Relaxed structures from a DFT study of GaN (P63mc) with Zn on 2.78% of the Ga sites (1.2×10²¹ cm⁻³); periodic array of neutral dopants, at the undoped r2SCAN lattice

They can include metastable forms, forms that only their symmetry keeps from distorting, and reference structures, such as a clean host or a free molecule. Many lattices were held, and may come from another functional.

A doped cell (35 Ga, 36 N and 1 Zn atoms), relaxed in r2SCAN on the undoped crystal's lattice:
72
Lattice="4.7758 -8.2719 0 -4.7758 -8.2719 0 0 0 -10.3689" pbc="T T T"
Ga 0 -9.191 -10.367
N 0 -14.706 -8.419
N -1.596 -11.947 -8.42
N 1.597 -11.947 -8.42
N -3.185 -9.196 -8.421
N 0 -9.191 -8.412
N 3.184 -9.195 -8.42
N -1.589 -6.431 -8.42
N 1.589 -6.431 -8.42
N 0 -3.676 -8.416
Ga 0 -12.866 -7.771
Ga -1.594 -10.111 -7.774
Ga 1.594 -10.111 -7.773
Ga -3.183 -7.354 -7.772
Ga 0 -7.351 -7.773
Ga 3.183 -7.354 -7.772
Ga -1.592 -4.596 -7.776
Ga 1.593 -4.596 -7.777
Ga 0 -1.837 -7.777
N 0 -12.815 -5.847
N -1.593 -10.111 -5.822
N 1.593 -10.111 -5.821
N -3.138 -7.379 -5.848
N 0 -7.351 -5.82
N 3.138 -7.379 -5.848
N -1.591 -4.595 -5.822
N 1.592 -4.595 -5.823
N 0 -1.839 -5.823
Zn 0 -14.706 -5.169
Ga -1.584 -11.956 -5.184
Ga 1.585 -11.956 -5.184
Ga -3.186 -9.181 -5.185
Ga 0 -9.191 -5.186
Ga 3.186 -9.181 -5.184
Ga -1.602 -6.437 -5.184
Ga 1.602 -6.437 -5.184
Ga 0 -3.676 -5.184
N 0 -14.706 -3.17
N -1.592 -11.948 -3.23
N 1.592 -11.948 -3.23
N -3.184 -9.191 -3.231
N 0 -9.191 -3.232
N 3.183 -9.191 -3.231
N -1.592 -6.434 -3.23
N 1.592 -6.434 -3.23
N 0 -3.676 -3.232
Ga 0 -12.877 -2.59
Ga -1.592 -10.11 -2.594
Ga 1.592 -10.11 -2.594
Ga 0 -7.353 -2.593
Ga -3.193 -7.348 -2.59
Ga 3.192 -7.348 -2.59
Ga -1.593 -4.597 -2.594
Ga 1.593 -4.597 -2.594
Ga 0 -1.836 -2.594
N 0 -12.861 -0.631
N -1.59 -10.11 -0.641
N 1.59 -10.11 -0.641
N -3.179 -7.356 -0.631
N 0 -7.354 -0.639
N 3.179 -7.356 -0.631
N -1.592 -4.595 -0.641
N 1.591 -4.595 -0.641
N -0.001 -1.838 -0.641
Ga 0 -14.705 -0.005
Ga -1.593 -11.948 -0.001
Ga 1.593 -11.947 0
Ga -3.183 -9.192 -0.001
Ga 3.183 -9.192 -0.001
Ga -1.591 -6.434 0
Ga 1.591 -6.434 -0.001
Ga 0 -3.676 -0.001
